In3GaAlP5 (R3m)

The starting structure is that of InP (F-43m), with 1/5 of the In replaced by Al and 1/5 of the In replaced by Ga in one ordered arrangement.

VASP relaxed the cell in PBEsol, with PBE PAW potentials (Al, P, Ga_d, In_d), a 450 eV cutoff, Gaussian smearing of 0.02 eV. A copy was also relaxed with the machine-learned potential PET-OMat-S.

Computing times, on virtual CPUs of a shared server
Method | k-points | One run
PBEsol (VASP) | 7×7×7 | 58 s on 6 CPUs
r2SCAN (VASP) | 7×7×7 | 7.9 min on 2 CPUs
HSE06 (VASP) | 4×4×4 | 7.8 min on 16 CPUs
PET-OMat-S | n/a | under 1 s on 1 CPU
One run is the wall time to compute the 10-atom cell from scratch, at fixed geometry with those k-points, plus any analysis of its bands, orbitals and charges, which differs between methods.

The formation energy's elemental references include orthorhombic P.

data_In3GaAlP5
_symmetry_space_group_name_H-M 'R3m'
_symmetry_Int_Tables_number 160
_cell_length_a 4.034
_cell_length_b 4.034
_cell_length_c 49.596
_cell_angle_alpha 90
_cell_angle_beta 90
_cell_angle_gamma 120
loop_
_atom_site_label
_atom_site_fract_x
_atom_site_fract_y
_atom_site_fract_z
Al1 0 0 0.3977
P1 0 0 0.0502
P2 0 0 0.4452
P3 0 0 0.8482
P4 0 0 0.2512
P5 0 0 0.6545
Ga1 0 0 0.0024
In1 0 0 0.7972
In2 0 0 0.2002
In3 0 0 0.6032

Al has 4 P at 2.36 to 2.43 Å; In has 4 P at 2.51 to 2.55 Å; Ga has 4 P at 2.37 to 2.44 Å.

Property | Method and value
Formation energy (eV/atom) | PBEsol gives −0.286, PET-OMat-S gives −0.317
Bulk modulus (GPa) | PET-OMat-S gives 65

At 0 K, PET-OMat-S finds no imaginary vibration in a supercell of 40 atoms.